Relaxed structures: GeSb2Te4

A uniaxial stress strained GeSb2Te4 along [1-100]. Positive strain is tensile. Indices refer to the conventional cell of the ordered crystal (R-3m). The atoms and the rest of the lattice relaxed, so that the only stress is the imposed one.

GeSb2Te4 (R-3m), -1% uniaxial strain along [1-100], relaxed in PBEsol (VASP):
{"group": "C2/m", "cell": {"a": 7.281, "b": 4.266, "c": 13.214, "beta": 100.98}, "sites": [["Ge", "2a", 0, 0, 0], ["Sb", "4i", 0.1432, 0, 0.4248], ["Te", "4i", 0.0716, 0.5, 0.7115], ["Te", "4i", 0.2073, 0.5, 0.1243]]}

GeSb2Te4 (R-3m), -1% uniaxial strain along [1-100], relaxed in LDA (CP2K):
{"group": "C2/m", "cell": {"a": 7.281, "b": 4.265, "c": 13.168, "beta": 101.01}, "sites": [["Ge", "2a", 0, 0, 0], ["Sb", "4i", 0.1435, 0, 0.4255], ["Te", "4i", 0.0714, 0.5, 0.7106], ["Te", "4i", 0.2072, 0.5, 0.1239]]}

GeSb2Te4 (R-3m), +1% uniaxial strain along [1-100], relaxed in PBEsol (VASP):
{"group": "C2/m", "cell": {"a": 7.428, "b": 4.224, "c": 13.123, "beta": 100.53}, "sites": [["Ge", "2a", 0, 0, 0], ["Sb", "4i", 0.1391, 0, 0.4248], ["Te", "4i", 0.0683, 0.5, 0.7115], ["Te", "4i", 0.2097, 0.5, 0.1244]]}

GeSb2Te4 (R-3m), +1% uniaxial strain along [1-100], relaxed in LDA (CP2K):
{"group": "C2/m", "cell": {"a": 7.428, "b": 4.227, "c": 13.069, "beta": 100.6}, "sites": [["Ge", "2a", 0, 0, 0], ["Sb", "4i", 0.1394, 0, 0.4256], ["Te", "4i", 0.0685, 0.5, 0.7106], ["Te", "4i", 0.2093, 0.5, 0.124]]}

GeSb2Te4 (R-3m), +2% uniaxial strain along [1-100], relaxed in PBEsol (VASP):
{"group": "C2/m", "cell": {"a": 7.502, "b": 4.208, "c": 13.067, "beta": 100.42}, "sites": [["Ge", "2a", 0, 0, 0], ["Sb", "4i", 0.1371, 0, 0.425], ["Te", "4i", 0.0669, 0.5, 0.7115], ["Te", "4i", 0.211, 0.5, 0.1243]]}

GeSb2Te4 (R-3m), +2% uniaxial strain along [1-100], relaxed in LDA (CP2K):
{"group": "C2/m", "cell": {"a": 7.501, "b": 4.211, "c": 13.015, "beta": 100.48}, "sites": [["Ge", "2a", 0, 0, 0], ["Sb", "4i", 0.1371, 0, 0.4257], ["Te", "4i", 0.0665, 0.5, 0.7106], ["Te", "4i", 0.2107, 0.5, 0.1239]]}

GeSb2Te4 (R-3m), +2% uniaxial strain along [1-100], other dimensions held, relaxed in PBEsol (VASP):
{"group": "C2/m", "cell": {"a": 7.502, "b": 4.246, "c": 13.181, "beta": 100.94}, "sites": [["Ge", "2a", 0, 0, 0], ["Sb", "4i", 0.1365, 0, 0.4244], ["Te", "4i", 0.0678, 0.5, 0.711], ["Te", "4i", 0.2111, 0.5, 0.1244]]}

GeSb2Te4 (R-3m), +2% uniaxial strain along [1-100], other dimensions held, relaxed in LDA (CP2K):
{"group": "C2/m", "cell": {"a": 7.501, "b": 4.246, "c": 13.128, "beta": 100.98}, "sites": [["Ge", "2a", 0, 0, 0], ["Sb", "4i", 0.1363, 0, 0.4251], ["Te", "4i", 0.067, 0.5, 0.7102], ["Te", "4i", 0.211, 0.5, 0.1239]]}
